Relaxed structures: CaCdNb4O12

A uniaxial stress strained CaCdNb4O12 along [010]. Positive strain is tensile. Indices refer to the conventional cell of the ordered crystal (C2/m). On the hexagonal axes of the simpler crystal in which Cd and Ca aren't told apart, [010] is of the type <10-10>. The atoms and the rest of the lattice relaxed, so that the only stress is the imposed one.

CaCdNb4O12 (C2/m), unstable to distortion according to a learned potential, relaxed in HSE06 (VASP):
{"group": "C2/m", "cell": {"a": 11.118, "b": 9.105, "c": 5.25, "beta": 118.05}, "sites": [["Ca", "2d", 0, 0.5, 0.5], ["Cd", "2a", 0, 0, 0], ["Nb", "8j", 0.2474, 0.1667, 0.7479], ["O", "4i", 0.1397, 0, 0.7759], ["O", "4i", 0.1437, 0.5, 0.2707], ["O", "8j", 0.1415, 0.3147, 0.8277], ["O", "8j", 0.1417, 0.1841, 0.3254]]}

CaCdNb4O12 (C2/m), unstable to distortion according to a learned potential, relaxed in PBEsol (VASP):
{"group": "C2/m", "cell": {"a": 11.002, "b": 9.105, "c": 5.251, "beta": 118.42}, "sites": [["Ca", "2d", 0, 0.5, 0.5], ["Cd", "2a", 0, 0, 0], ["Nb", "8j", 0.2477, 0.1667, 0.7483], ["O", "4i", 0.1378, 0, 0.7764], ["O", "4i", 0.1415, 0.5, 0.2711], ["O", "8j", 0.1393, 0.3158, 0.8245], ["O", "8j", 0.1397, 0.1826, 0.3217]]}

CaCdNb4O12 (C2/m), -0.5% uniaxial strain along [010], relaxed in HSE06 (VASP):
{"group": "C2/m", "cell": {"a": 11.13, "b": 9.06, "c": 5.263, "beta": 118.03}, "sites": [["Ca", "2d", 0, 0.5, 0.5], ["Cd", "2a", 0, 0, 0], ["Nb", "8j", 0.2476, 0.1671, 0.7481], ["O", "4i", 0.1397, 0, 0.7753], ["O", "4i", 0.1434, 0.5, 0.2701], ["O", "8j", 0.1416, 0.3152, 0.8283], ["O", "8j", 0.1418, 0.1835, 0.326]]}

CaCdNb4O12 (C2/m), -0.5% uniaxial strain along [010], relaxed in PBEsol (VASP):
{"group": "C2/m", "cell": {"a": 11.015, "b": 9.059, "c": 5.264, "beta": 118.4}, "sites": [["Ca", "2d", 0, 0.5, 0.5], ["Cd", "2a", 0, 0, 0], ["Nb", "8j", 0.2478, 0.1671, 0.7484], ["O", "4i", 0.1376, 0, 0.7753], ["O", "4i", 0.1412, 0.5, 0.2704], ["O", "8j", 0.1395, 0.3163, 0.8252], ["O", "8j", 0.1398, 0.1822, 0.3223]]}

CaCdNb4O12 (C2/m), -0.5% uniaxial strain along [010], relaxed in r2SCAN (VASP):
{"group": "C2/m", "cell": {"a": 11.054, "b": 9.102, "c": 5.288, "beta": 118.38}, "sites": [["Ca", "2d", 0, 0.5, 0.5], ["Cd", "2a", 0, 0, 0], ["Nb", "8j", 0.2475, 0.1671, 0.748], ["O", "4i", 0.1379, 0, 0.775], ["O", "4i", 0.1417, 0.5, 0.2696], ["O", "8j", 0.1398, 0.3156, 0.8262], ["O", "8j", 0.1403, 0.1826, 0.3235]]}

CaCdNb4O12 (C2/m), -1% uniaxial strain along [010], relaxed in HSE06 (VASP):
{"group": "C2/m", "cell": {"a": 11.142, "b": 9.014, "c": 5.276, "beta": 118.0}, "sites": [["Ca", "2d", 0, 0.5, 0.5], ["Cd", "2a", 0, 0, 0], ["Nb", "8j", 0.2477, 0.1675, 0.7482], ["O", "4i", 0.1395, 0, 0.7746], ["O", "4i", 0.1431, 0.5, 0.2696], ["O", "8j", 0.1419, 0.3157, 0.8289], ["O", "8j", 0.1419, 0.1831, 0.3266]]}

CaCdNb4O12 (C2/m), -1% uniaxial strain along [010], relaxed in PBEsol (VASP):
{"group": "C2/m", "cell": {"a": 11.022, "b": 9.014, "c": 5.276, "beta": 118.31}, "sites": [["Ca", "2d", 0, 0.5, 0.5], ["Cd", "2a", 0, 0, 0], ["Nb", "8j", 0.2478, 0.1675, 0.7484], ["O", "4i", 0.1374, 0, 0.7748], ["O", "4i", 0.1409, 0.5, 0.27], ["O", "8j", 0.1397, 0.3169, 0.8262], ["O", "8j", 0.1399, 0.1816, 0.3232]]}

CaCdNb4O12 (C2/m), -1% uniaxial strain along [010], relaxed in r2SCAN (VASP):
{"group": "C2/m", "cell": {"a": 11.066, "b": 9.056, "c": 5.301, "beta": 118.33}, "sites": [["Ca", "2d", 0, 0.5, 0.5], ["Cd", "2a", 0, 0, 0], ["Nb", "8j", 0.2476, 0.1675, 0.7481], ["O", "4i", 0.1377, 0, 0.7741], ["O", "4i", 0.1414, 0.5, 0.269], ["O", "8j", 0.14, 0.3161, 0.8269], ["O", "8j", 0.1404, 0.1821, 0.3242]]}

CaCdNb4O12 (C2/m), -1.5% uniaxial strain along [010], relaxed in HSE06 (VASP):
{"group": "C2/m", "cell": {"a": 11.154, "b": 8.969, "c": 5.289, "beta": 117.97}, "sites": [["Ca", "2d", 0, 0.5, 0.5], ["Cd", "2a", 0, 0, 0], ["Nb", "8j", 0.2478, 0.1679, 0.7483], ["O", "4i", 0.1394, 0, 0.7738], ["O", "4i", 0.1428, 0.5, 0.269], ["O", "8j", 0.142, 0.1826, 0.3273], ["O", "8j", 0.1421, 0.3163, 0.8296]]}

CaCdNb4O12 (C2/m), -1.5% uniaxial strain along [010], relaxed in PBEsol (VASP):
{"group": "C2/m", "cell": {"a": 11.033, "b": 8.968, "c": 5.289, "beta": 118.25}, "sites": [["Ca", "2d", 0, 0.5, 0.5], ["Cd", "2a", 0, 0, 0], ["Nb", "8j", 0.2479, 0.1679, 0.7484], ["O", "4i", 0.1372, 0, 0.7741], ["O", "4i", 0.1407, 0.5, 0.2695], ["O", "8j", 0.14, 0.3175, 0.8271], ["O", "8j", 0.14, 0.1812, 0.3241]]}

CaCdNb4O12 (C2/m), -1.5% uniaxial strain along [010], relaxed in r2SCAN (VASP):
{"group": "C2/m", "cell": {"a": 11.076, "b": 9.01, "c": 5.313, "beta": 118.27}, "sites": [["Ca", "2d", 0, 0.5, 0.5], ["Cd", "2a", 0, 0, 0], ["Nb", "8j", 0.2477, 0.1679, 0.7482], ["O", "4i", 0.1375, 0, 0.7734], ["O", "4i", 0.1411, 0.5, 0.2686], ["O", "8j", 0.1403, 0.3167, 0.8278], ["O", "8j", 0.1405, 0.1816, 0.325]]}

CaCdNb4O12 (C2/m), -1.5% uniaxial strain along [010], other dimensions held, relaxed in HSE06 (VASP):
{"group": "C2/m", "cell": {"a": 11.118, "b": 8.969, "c": 5.251, "beta": 118.06}, "sites": [["Ca", "2d", 0, 0.5, 0.5], ["Cd", "2a", 0, 0, 0], ["Nb", "8j", 0.2478, 0.1675, 0.7483], ["O", "4i", 0.1391, 0, 0.7741], ["O", "4i", 0.1425, 0.5, 0.2695], ["O", "8j", 0.1413, 0.3161, 0.8278], ["O", "8j", 0.1414, 0.1827, 0.3253]]}

CaCdNb4O12 (C2/m), -1.5% uniaxial strain along [010], other dimensions held, relaxed in PBEsol (VASP):
{"group": "C2/m", "cell": {"a": 11.002, "b": 8.968, "c": 5.251, "beta": 118.42}, "sites": [["Ca", "2d", 0, 0.5, 0.5], ["Cd", "2a", 0, 0, 0], ["Nb", "8j", 0.2479, 0.1674, 0.7484], ["O", "4i", 0.137, 0, 0.7742], ["O", "4i", 0.1402, 0.5, 0.2698], ["O", "8j", 0.1391, 0.3171, 0.8248], ["O", "8j", 0.1393, 0.1814, 0.3217]]}

CaCdNb4O12 (C2/m), -1.5% uniaxial strain along [010], other dimensions held, relaxed in r2SCAN (VASP):
{"group": "C2/m", "cell": {"a": 11.046, "b": 9.01, "c": 5.275, "beta": 118.45}, "sites": [["Ca", "2d", 0, 0.5, 0.5], ["Cd", "2a", 0, 0, 0], ["Nb", "8j", 0.2477, 0.1674, 0.7482], ["O", "4i", 0.1373, 0, 0.7736], ["O", "4i", 0.1407, 0.5, 0.2689], ["O", "8j", 0.1394, 0.3163, 0.8256], ["O", "8j", 0.1397, 0.1819, 0.3227]]}
